Relaxed structures: InPO4

In InPO4, every P atom was replaced by As or Sb. Each began in the structure of InPO4, and the atoms and the lattice relaxed within its symmetry.

InPO4 (I41/amd), relaxed in LDA (GPAW):
{"group": "I4_1/amd", "origin": 2, "cell": {"a": 6.612, "c": 5.884}, "sites": [["In", "4b", 0, 0.25, 0.375], ["O", "16h", 0, 0.0701, 0.7063], ["P", "4a", 0, 0.25, 0.875]]}

InPO4 (I41/amd), relaxed in MS2 (VASP):
{"group": "I4_1/amd", "origin": 2, "cell": {"a": 6.698, "c": 5.892}, "sites": [["In", "4b", 0, 0.25, 0.375], ["O", "16h", 0, 0.0723, 0.7081], ["P", "4a", 0, 0.25, 0.875]]}

InPO4 (I41/amd), relaxed in HSE06 (VASP):
{"group": "I4_1/amd", "origin": 2, "cell": {"a": 6.697, "c": 5.889}, "sites": [["In", "4b", 0, 0.25, 0.375], ["O", "16h", 0, 0.0728, 0.7092], ["P", "4a", 0, 0.25, 0.875]]}

InAsO4 (I41/amd), relaxed in LDA (GPAW):
{"group": "I4_1/amd", "origin": 2, "cell": {"a": 6.769, "c": 6.187}, "sites": [["As", "4a", 0, 0.25, 0.875], ["In", "4b", 0, 0.25, 0.375], ["O", "16h", 0, 0.0644, 0.6893]]}

InAsO4 (I41/amd), relaxed in MS2 (VASP):
{"group": "I4_1/amd", "origin": 2, "cell": {"a": 6.867, "c": 6.222}, "sites": [["As", "4a", 0, 0.25, 0.875], ["In", "4b", 0, 0.25, 0.375], ["O", "16h", 0, 0.0658, 0.6903]]}

InSbO4 (I41/amd), relaxed in r2SCAN (VASP):
{"group": "I4_1/amd", "origin": 2, "cell": {"a": 6.933, "c": 6.76}, "sites": [["In", "4b", 0, 0.25, 0.375], ["O", "16h", 0, 0.0571, 0.6796], ["Sb", "4a", 0, 0.25, 0.875]]}

InSbO4 (I41/amd), relaxed in PBEsol (VASP):
{"group": "I4_1/amd", "origin": 2, "cell": {"a": 6.942, "c": 6.757}, "sites": [["In", "4b", 0, 0.25, 0.375], ["O", "16h", 0, 0.0577, 0.6764], ["Sb", "4a", 0, 0.25, 0.875]]}

InSbO4 (I41/amd), relaxed in LDA (GPAW):
{"group": "I4_1/amd", "origin": 2, "cell": {"a": 6.826, "c": 6.667}, "sites": [["In", "4b", 0, 0.25, 0.375], ["O", "16h", 0, 0.0574, 0.6782], ["Sb", "4a", 0, 0.25, 0.875]]}

InSbO4 (I41/amd), relaxed in MS2 (VASP):
{"group": "I4_1/amd", "origin": 2, "cell": {"a": 6.948, "c": 6.742}, "sites": [["In", "4b", 0, 0.25, 0.375], ["O", "16h", 0, 0.0579, 0.6771], ["Sb", "4a", 0, 0.25, 0.875]]}

InSbO4 (I41/amd), relaxed in HSE06 (VASP):
{"group": "I4_1/amd", "origin": 2, "cell": {"a": 6.931, "c": 6.751}, "sites": [["In", "4b", 0, 0.25, 0.375], ["O", "16h", 0, 0.0566, 0.6814], ["Sb", "4a", 0, 0.25, 0.875]]}

InSbO4 (I41/amd), held on the lattice of InPO4, relaxed in r2SCAN (VASP):
{"group": "I4_1/amd", "origin": 2, "cell": {"a": 6.684, "c": 5.912}, "sites": [["In", "4b", 0, 0.25, 0.375], ["O", "16h", 0, 0.0456, 0.6805], ["Sb", "4a", 0, 0.25, 0.875]]}

InSbO4 (I41/amd), held on the lattice of InPO4, relaxed in PBEsol (VASP):
{"group": "I4_1/amd", "origin": 2, "cell": {"a": 6.707, "c": 5.906}, "sites": [["In", "4b", 0, 0.25, 0.375], ["O", "16h", 0, 0.0455, 0.6781], ["Sb", "4a", 0, 0.25, 0.875]]}

InSbO4 (I41/amd), held on the lattice of InPO4, relaxed in LDA (GPAW):
{"group": "I4_1/amd", "origin": 2, "cell": {"a": 6.612, "c": 5.884}, "sites": [["In", "4b", 0, 0.25, 0.375], ["O", "16h", 0, 0.0472, 0.6797], ["Sb", "4a", 0, 0.25, 0.875]]}

InSbO4 (I41/amd), held on the lattice of InPO4, relaxed in MS2 (VASP):
{"group": "I4_1/amd", "origin": 2, "cell": {"a": 6.697, "c": 5.892}, "sites": [["In", "4b", 0, 0.25, 0.375], ["O", "16h", 0, 0.0456, 0.679], ["Sb", "4a", 0, 0.25, 0.875]]}

InSbO4 (I41/amd), held on the lattice of InPO4, relaxed in HSE06 (VASP):
{"group": "I4_1/amd", "origin": 2, "cell": {"a": 6.696, "c": 5.889}, "sites": [["In", "4b", 0, 0.25, 0.375], ["O", "16h", 0, 0.0452, 0.6818], ["Sb", "4a", 0, 0.25, 0.875]]}
